Computed properties of NiPd2Cd4 (I4/mmm)

This crystal was built from Pd3Au4 (Immm) by replacing Au by Cd, then replacing 33.3% of the Pd by Ni in an ordered pattern.

We optimised the atoms and lattice with plane-wave r2SCAN in VASP, keeping the symmetry. For comparison we relaxed it with PBEsol (VASP), the machine-learned potential PET-OMat-S and SOGGA (VASP).

Computing times, on virtual CPUs of a shared AMD EPYC server
Method | k-points | One run
r2SCAN (VASP) | 12×12×12 | 3.8 min on 12 CPUs
PBEsol (VASP) | 12×12×12 | 2.5 min on 4 CPUs
SOGGA (VASP) | 12×12×12 | 2.9 min on 4 CPUs
PET-OMat-S | n/a | under 1 s on 1 CPU
One run is the wall time to compute the 7-atom cell from scratch, at fixed geometry with those k-points, plus any analysis of its bands, orbitals and charges, which differs between methods.

The cell's proportions changed by 40% as it relaxed. The properties listed below are for a state with no moment on Ni. SOGGA is a GGA for solids, which keeps the gradient expansion to second order. The density of states is a broadened average over interpolated bands, and can be 20% or more from the value at the Fermi level itself.

Property | r2SCAN | PBEsol | PET-OMat-S | SOGGA
Formation energy (eV/atom) | −0.219 | −0.213 | −0.212 | −0.214
Volume per atom (Å³) | 17.03 | 16.57 | 17.61 | 16.34
Bulk modulus (GPa) | n/a | n/a | 86 | n/a
Density of states within 0.4 eV of E_F (states/eV per atom) | 0.38 | 0.38 | n/a | 0.38

It has no band gap in r2SCAN.

At 0 K, PET-OMat-S finds no imaginary vibration in a supercell of 28 atoms.

The crystal is tetragonal, I4/mmm (No. 139), with a = 3.070 Å, c = 25.285 Å. Its sites are Ni 2a (0, 0, 0); Pd 4e (0, 0, 0.1340); Cd 4e (0, 0, 0.2951), 4e (0, 0, 0.4370).